Relaxed structures: VCr8

Films of VCr8 were cut with (100) or (110) faces. Each has the bulk's composition, and bare surfaces. The in-plane lattice was held at the bulk's, and all atoms relaxed.

The (100) surface of VCr8 (I4/mmm), 8.5 Å film, relaxed in PBEsol:
18
Lattice="8.486 0 0 0 2.8269 0 0 0 20.1055" pbc="T T F"
Cr 0 0 6.531
Cr 2.467 0 6.627
Cr 6.019 0 6.627
V 4.243 1.413 7.814
Cr 1.378 1.413 7.966
Cr 7.108 1.413 7.966
Cr 0 0 9.424
Cr 2.826 0 9.351
Cr 5.66 0 9.351
Cr 4.243 1.413 10.682
Cr 1.417 1.413 10.755
Cr 7.069 1.413 10.755
Cr 2.865 0 12.14
Cr 5.621 0 12.14
V 0 0 12.292
Cr 1.776 1.413 13.478
Cr 6.71 1.413 13.478
Cr 4.243 1.413 13.574

The (110) surface of VCr8 (I4/mmm), 12.0 Å film, relaxed in r2SCAN:
18
Lattice="2.8422 0 0 -1.4211 6.0338 0 0 0 23.0488" pbc="T T F"
Cr 0 0 6.531
Cr 1.421 2.011 6.566
Cr 0 4.023 6.566
V 1.421 0 8.501
Cr 0 2.035 8.495
Cr 1.421 3.999 8.495
Cr 0 0 10.546
Cr 1.421 2.019 10.527
Cr 0 4.015 10.527
Cr 1.421 0 12.503
Cr 0 2.019 12.522
Cr 1.421 4.015 12.522
V 0 0 14.548
Cr 1.421 2.035 14.554
Cr 0 3.999 14.554
Cr 1.421 0 16.518
Cr 0 2.011 16.483
Cr 1.421 4.023 16.483

The (110) surface of VCr8 (I4/mmm), 12.0 Å film, relaxed in PBEsol:
18
Lattice="2.8269 0 0 -1.4134 6.0005 0 0 0 23.0488" pbc="T T F"
Cr 0 0 6.568
Cr 1.413 2 6.595
Cr 0 4.001 6.595
V 1.413 0 8.52
Cr 0 2.022 8.512
Cr 1.413 3.979 8.512
Cr 0 0 10.548
Cr 1.413 2.008 10.532
Cr 0 3.992 10.532
Cr 1.413 0 12.501
Cr 0 2.008 12.517
Cr 1.413 3.992 12.517
V 0 0 14.528
Cr 1.413 2.022 14.537
Cr 0 3.979 14.537
Cr 1.413 0 16.481
Cr 0 2 16.454
Cr 1.413 4.001 16.454
